Relaxed structures: CdZnSi2O6

Biaxial strain was applied to CdZnSi2O6 in the (0001) plane. Positive strain is tensile. The atoms and the rest of the lattice relaxed, so that the only stress is the imposed one.

CdZnSi2O6 (R3), +1.5% biaxial strain in the (0001) plane, relaxed in r2SCAN (VASP):
{"group": "R3", "cell": {"a": 4.904, "c": 14.408}, "sites": [["Cd", "3a", 0, 0, 0.3685], ["O", "9b", 0.0075, 0.602, 0.4328], ["O", "9b", 0.042, 0.3395, 0.9036], ["Si", "3a", 0, 0, 0.1613], ["Si", "3a", 0, 0, 0.8383], ["Zn", "3a", 0, 0, 0.6227]]}

CdZnSi2O6 (R3), +1.5% biaxial strain in the (0001) plane, relaxed in PBEsol (VASP):
{"group": "R3", "cell": {"a": 4.913, "c": 14.36}, "sites": [["Cd", "3a", 0, 0, 0.3691], ["O", "9b", 0.0079, 0.6027, 0.4321], ["O", "9b", 0.0422, 0.3401, 0.9039], ["Si", "3a", 0, 0, 0.1615], ["Si", "3a", 0, 0, 0.8383], ["Zn", "3a", 0, 0, 0.623]]}

CdZnSi2O6 (R3), +3% biaxial strain in the (0001) plane, relaxed in r2SCAN (VASP):
{"group": "R3", "cell": {"a": 4.976, "c": 14.294}, "sites": [["Cd", "3a", 0, 0, 0.37], ["O", "9b", 0.0076, 0.6021, 0.4329], ["O", "9b", 0.0424, 0.34, 0.9041], ["Si", "3a", 0, 0, 0.161], ["Si", "3a", 0, 0, 0.8383], ["Zn", "3a", 0, 0, 0.6194]]}

CdZnSi2O6 (R3), +3% biaxial strain in the (0001) plane, relaxed in PBEsol (VASP):
{"group": "R3", "cell": {"a": 4.985, "c": 14.223}, "sites": [["Cd", "3a", 0, 0, 0.6292], ["O", "9b", 0.0073, 0.3757, 0.429], ["O", "9b", 0.0722, 0.7307, 0.9013], ["Si", "3a", 0, 0, 0.1617], ["Si", "3a", 0, 0, 0.8388], ["Zn", "3a", 0, 0, 0.3794]]}

CdZnSi2O6 (R3), +4.5% biaxial strain in the (0001) plane, relaxed in r2SCAN (VASP):
{"group": "R3", "cell": {"a": 5.049, "c": 14.141}, "sites": [["Cd", "3a", 0, 0, 0.3715], ["O", "9b", 0.008, 0.6017, 0.4325], ["O", "9b", 0.0418, 0.3405, 0.9045], ["Si", "3a", 0, 0, 0.1605], ["Si", "3a", 0, 0, 0.8384], ["Zn", "3a", 0, 0, 0.6188]]}

CdZnSi2O6 (R3), +4.5% biaxial strain in the (0001) plane, relaxed in PBEsol (VASP):
{"group": "R3", "cell": {"a": 5.058, "c": 14.092}, "sites": [["Cd", "3a", 0, 0, 0.3723], ["O", "9b", 0.0084, 0.6029, 0.4319], ["O", "9b", 0.0421, 0.3412, 0.9048], ["Si", "3a", 0, 0, 0.1609], ["Si", "3a", 0, 0, 0.8383], ["Zn", "3a", 0, 0, 0.6184]]}

CdZnSi2O6 (R3), +4.5% biaxial strain in the (0001) plane, other dimensions held, relaxed in r2SCAN (VASP):
{"group": "R3", "cell": {"a": 5.049, "c": 14.556}, "sites": [["Cd", "3a", 0, 0, 0.3694], ["O", "9b", 0.0058, 0.6063, 0.437], ["O", "9b", 0.0448, 0.3403, 0.905], ["Si", "3a", 0, 0, 0.1622], ["Si", "3a", 0, 0, 0.8375], ["Zn", "3a", 0, 0, 0.6048]]}

CdZnSi2O6 (R3), +4.5% biaxial strain in the (0001) plane, other dimensions held, relaxed in PBEsol (VASP):
{"group": "R3", "cell": {"a": 5.058, "c": 14.504}, "sites": [["Cd", "3a", 0, 0, 0.3702], ["O", "9b", 0.0061, 0.6074, 0.4365], ["O", "9b", 0.0451, 0.3409, 0.9054], ["Si", "3a", 0, 0, 0.1626], ["Si", "3a", 0, 0, 0.8374], ["Zn", "3a", 0, 0, 0.604]]}
